Magnetic moments of Ho3Co4P4 (Immm)

The starting structure is that of Lu3Cu4Si4 (Immm), with Lu replaced by Ho, Cu replaced by Co, and Si replaced by P.

VASP relaxed the atoms and the lattice in PBE, with PBE PAW potentials (P, Co, Ho_3), a 520 eV cutoff, Gaussian smearing of 0.1 eV and 7×7×7 k-points along the computed cell's own vectors. The spins are collinear and spin–orbit coupling is left out, so no moment has an orbital part. An atom's moment is the part within a sphere round it, so the atoms' moments needn't add up to the cell's.

Computing times, on virtual CPUs of a shared Intel Xeon server
Method | k-points | Work | Runs | Total CPU time
PBE (VASP) | 7×7×7 | 1 cell of 11 atoms, relaxed | 6 | 7.9 h
A total includes any relaxation, mostly from another method's geometry, and further runs for band edges, spin states, other properties or references, whose cells and meshes can differ.

The 4f electrons of Ho are frozen in the core, as in Ho³⁺, so no computed moment includes theirs. By Hund's rules the free ion has 10 μB, from spin and orbit together, and a crystal's field can lower that. The PBE formation energy is against the pure elements, each relaxed by the same method, and has no fitted corrections. In a test on known compounds, such values lay typically 0.05 eV per atom from measured enthalpies, and over 0.18 in one case of ten. It doesn't show whether the crystal is stable against other compounds.

Net spin moment of the 11-atom cell, without the 4f electrons of Ho: PBE gives 0.00 μB
Formation energy: PBE gives −1.006 eV/atom
Volume: PBE gives 14.69 Å³ per atom

In PBE the state given has no atom with a moment of 0.1 μB or more, and no gap or one of under 0.1 eV. Its spins started with sizes of 2.5 μB on Co. The crystal was first relaxed from a start with parallel spins, and two other patterns of signs were then tried at that geometry. Both ended with much the same moments as the first. An order that wasn't tried may lie lower. The relaxation kept the symmetry of the atoms and their starting spins. Any distortions of under 0.02 Å were then averaged out.

The crystal is orthorhombic (Immm). Its 11-atom cell in extended XYZ format, in Å:
11
Lattice="-3.8423 0 0 0 6.5993 0 1.9211 -3.2997 -6.3713" pbc="T T T"
P 0 3.3 -2.788
P -1.921 0 -3.584
P -1.921 1.379 0
P -1.921 5.22 0
Co 0 1.304 -4.101
Co 0 -1.304 -4.101
Co -1.921 4.604 -2.27
Co -1.921 1.995 -2.27
Ho 0 3.3 0
Ho 0 0 -1.586
Ho -1.921 3.3 -4.786

Spin moments in μB, without the 4f electrons of Ho, in the same order of atoms:
PBE: 0.00 0.00 0.00 0.00 0.00 0.00 0.00 0.00 0.00 0.00 0.00